Relaxed structures: Li2AuGa

In Li2AuGa at 5 GPa, every Ga atom was replaced by In or Sn. Each began in the structure of Li2AuGa, and the atoms and the lattice relaxed at 5 GPa within its symmetry.

Li2AuIn (F-43m), at 5 GPa, relaxed in r2SCAN:
{"group": "F-43m", "cell": {"a": 6.332}, "sites": [["Au", "4c", 0.25, 0.25, 0.25], ["In", "4a", 0, 0, 0], ["Li", "4b", 0, 0, 0.5], ["Li", "4d", 0.25, 0.25, 0.75]]}

Li2AuSn (F-43m), at 5 GPa, relaxed in r2SCAN:
{"group": "F-43m", "cell": {"a": 6.338}, "sites": [["Au", "4c", 0.25, 0.25, 0.25], ["Li", "4b", 0, 0, 0.5], ["Li", "4d", 0.25, 0.25, 0.75], ["Sn", "4a", 0, 0, 0]]}
